Crystal record: Hg4CdSeTe4 (R3m)

Hg4CdSeTe4 was derived from Hg4ZnSeTe4 (R3m; itself made from Hg4ZnTe5 by substitution) by replacing Zn by Cd.

Method
The geometry is from PBEsol (Quantum ESPRESSO, 45 Ry cutoff) under symmetry constraints. Single-point runs followed with the hybrid PBEsol0 (our DFT code). Values from the machine-learned potential PET-OMAD-S and r2SCAN+D3(BJ) (our DFT code) follow a separate relaxation.

Computing times, on virtual CPUs of a shared Intel Xeon (Granite Rapids) server
Method | k-points | One run
PBEsol (Quantum ESPRESSO) | 6×6×6 | not given
r2SCAN+D3(BJ) (our DFT code) | 6×6×6 | 2.2 min on 2 CPUs
PBEsol0 (our DFT code) | 3×3×3 | 4.2 min on 4 CPUs
PET-OMAD-S | n/a | under 1 s on 1 CPU
One run is the wall time to compute the 10-atom cell from scratch, at fixed geometry with those k-points, plus any analysis of its bands, orbitals and charges, which differs between methods.

Spin-orbit coupling is left out of the properties listed below, though the crystal holds Hg and Te.

Structure
The crystal is trigonal (R3m). Its primitive cell in fractional coordinates:
a, b, c = 4.562, 4.562, 18.769 Å; α, β, γ = 96.98°, 96.98°, 60°
Cd 0.4 0.4 0.2001
Se 0.5495 0.5495 0.6486
Te 0.9481 0.9481 0.8443
Te 0.1522 0.1522 0.4565
Te 0.7506 0.7506 0.2518
Te 0.3496 0.3496 0.0487
Hg 0.9985 0.9985 0.9955
Hg 0.5972 0.5972 0.7916
Hg 0.2031 0.2031 0.6093
Hg 0.8012 0.8012 0.4037

Cd has 4 Te at 2.80 to 2.81 Å.

Properties
Property | Method and value
Band gap (eV) | PBEsol gives 0.00, PBEsol0 gives 0.48, r2SCAN+D3(BJ) gives 0.00
Formation energy (eV/atom) | PBEsol gives −0.174, PET-OMAD-S gives −0.188, r2SCAN+D3(BJ) gives −0.245
Volume per atom (Å³) | PBEsol gives 33.50, PET-OMAD-S gives 33.39, r2SCAN+D3(BJ) gives 33.62
Bulk modulus (GPa) | PET-OMAD-S gives 42

It has no band gap in PBEsol.

Stability
At 0 K, PET-OMAD-S finds no imaginary vibration in a supercell of 40 atoms.